Relaxed structures: Ge2CSi7

In Ge2CSi7, one Ge atom in 8 (site 2 of 2) was replaced by Al, As or Bi. All runs used one cell of 40 atoms, in which the atoms and the lattice relaxed.

Ge2CSi7 (P1), relaxed in r2SCAN:
40
Lattice="-0.0007 7.4176 5.2432 0.0012 7.4216 -5.2488 -9.3583 -1.8562 2.6254" pbc="T T T"
Ge -0.009 7.422 -3.845
C -5.624 7.422 -2.675
Si -2.031 7.419 -2.598
Si -5.634 5.563 -1.66
Si -1.85 5.565 -1.225
Si -1.85 9.274 -1.226
Si -7.317 1.855 -0.013
Ge -3.892 1.854 -0.006
Si -7.317 5.565 -0.014
Ge -3.892 5.564 -0.007
Si -7.317 9.275 -0.016
Ge -3.891 9.274 -0.008
Si -7.158 0.001 1.408
Si -7.158 3.71 1.406
Ge -0.01 3.71 1.403
Si -7.157 7.42 1.405
Ge -0.01 7.42 1.401
Si -7.157 11.13 1.403
Ge -0.01 11.13 1.4
Si -4.067 -0.001 1.459
Si -4.067 3.709 1.457
Si -4.066 7.419 1.456
Si -4.066 11.129 1.455
Si -9.205 -0.001 2.59
Si -9.205 3.709 2.589
C -5.626 3.71 2.573
Si -2.032 3.708 2.649
Si -9.205 7.419 2.588
C -5.625 7.42 2.571
Si -2.032 7.417 2.648
Si -9.205 11.129 2.586
C -5.625 11.129 2.57
Si -2.032 11.127 2.647
Si -5.635 1.851 3.588
Si -5.635 5.561 3.586
Si -5.635 9.27 3.585
Si -1.851 5.563 4.021
Si -1.851 9.272 4.02
Si -7.318 5.563 5.232
Ge -3.892 5.562 5.239

Ge2CSi7 (P1), relaxed in PBE:
40
Lattice="-0.0014 7.463 5.2751 0.0021 7.4679 -5.2821 -9.4142 -1.868 2.6433" pbc="T T T"
Ge -0.009 7.469 -3.869
C -5.662 7.468 -2.688
Si -2.05 7.465 -2.61
Si -5.671 5.596 -1.679
Si -1.855 5.599 -1.233
Si -1.855 9.332 -1.234
Si -7.353 1.867 -0.011
Ge -3.917 1.865 -0.004
Si -7.352 5.6 -0.013
Ge -3.917 5.598 -0.005
Si -7.352 9.333 -0.014
Ge -3.917 9.331 -0.007
Si -7.194 0.001 1.415
Si -7.194 3.734 1.413
Ge -0.011 3.733 1.412
Si -7.194 7.466 1.411
Ge -0.011 7.466 1.41
Si -7.194 11.199 1.409
Ge -0.011 11.199 1.408
Si -4.098 -0.001 1.477
Si -4.098 3.732 1.476
Si -4.098 7.464 1.474
Si -4.098 11.197 1.472
Si -9.253 -0.001 2.6
Si -9.253 3.732 2.598
C -5.664 3.733 2.592
Si -9.253 7.465 2.597
C -5.664 7.465 2.591
Si -9.252 11.197 2.595
C -5.663 11.198 2.589
Si -2.052 3.73 2.67
Si -2.052 7.463 2.669
Si -2.052 11.195 2.667
Si -5.673 1.861 3.602
Si -5.673 5.594 3.6
Si -5.673 9.327 3.598
Si -1.857 5.597 4.046
Si -1.857 9.329 4.044
Si -7.354 5.597 5.266
Ge -3.919 5.596 5.273

Al substituting for Ge (site 2 of 2) in Ge2CSi7 (P1), 1 in 8, relaxed in r2SCAN:
40
Lattice="-0.0007 7.3559 5.2781 0.0058 7.3623 -5.2871 -9.398 -1.8445 2.6482" pbc="T T T"
Al -0.027 7.374 -3.839
C -5.669 7.355 -2.704
Si -2.082 7.346 -2.617
Si -5.653 5.522 -1.637
Si -1.854 5.528 -1.217
Si -1.859 9.191 -1.229
Ge -3.893 1.829 -0.007
Si -7.351 1.855 -0.029
Si -7.343 5.514 0.006
Ge -3.89 5.505 -0.003
Si -7.352 9.181 -0.024
Ge -3.894 9.199 -0.004
Si -7.201 0.017 1.406
Si -7.174 3.687 1.434
Ge -0.012 3.664 1.408
Si -7.175 7.352 1.432
Ge -0.012 7.361 1.416
Si -7.183 11.031 1.405
Ge -0.013 11.064 1.406
Si -4.101 -0.002 1.491
Si -4.081 3.668 1.478
Si -4.075 7.356 1.47
Si -4.079 11.049 1.465
Si -9.24 -0.009 2.559
C -5.639 3.649 2.599
Si -9.234 3.668 2.604
Si -9.24 7.352 2.6
C -5.636 7.366 2.591
Si -9.229 11.031 2.558
C -5.646 11.039 2.576
Si -2.039 3.659 2.658
Si -2.039 7.355 2.661
Si -2.043 11.049 2.654
Si -5.656 1.825 3.637
Si -5.651 5.515 3.633
Si -5.649 9.209 3.627
Si -1.847 5.512 4.043
Si -1.853 9.21 4.039
Si -7.355 5.515 5.26
Ge -3.893 5.519 5.268

Al substituting for Ge (site 2 of 2) in Ge2CSi7 (P1), 1 in 8, relaxed in PBE:
40
Lattice="-0.0001 7.3958 5.3133 0.0077 7.4014 -5.3211 -9.4545 -1.8559 2.6665" pbc="T T T"
Al -0.029 7.41 -3.863
C -5.706 7.393 -2.718
Si -2.094 7.385 -2.632
Si -5.692 5.55 -1.652
Si -1.857 5.557 -1.224
Si -1.861 9.238 -1.238
Ge -3.916 1.837 -0.007
Si -7.39 1.865 -0.027
Si -7.388 5.545 0.005
Ge -3.914 5.534 -0.003
Si -7.389 9.23 -0.022
Ge -3.915 9.248 -0.003
Si -7.24 0.017 1.415
Si -7.212 3.707 1.442
Ge -0.014 3.681 1.415
Si -7.212 7.39 1.44
Ge -0.013 7.401 1.425
Si -7.219 11.09 1.414
Ge -0.013 11.125 1.413
Si -4.13 -0.004 1.513
Si -4.111 3.686 1.498
Si -4.105 7.395 1.492
Si -4.108 11.107 1.488
Si -9.287 -0.019 2.576
Si -9.281 3.687 2.615
C -5.678 3.668 2.618
Si -9.286 7.393 2.611
C -5.674 7.406 2.61
Si -9.274 11.1 2.573
C -5.683 11.098 2.597
Si -2.059 3.679 2.68
Si -2.058 7.394 2.684
Si -2.06 11.108 2.679
Si -5.686 9.256 3.646
Si -5.694 1.834 3.655
Si -5.688 5.544 3.651
Si -1.849 5.54 4.068
Si -1.855 9.258 4.066
Si -7.392 5.545 5.297
Ge -3.914 5.548 5.303
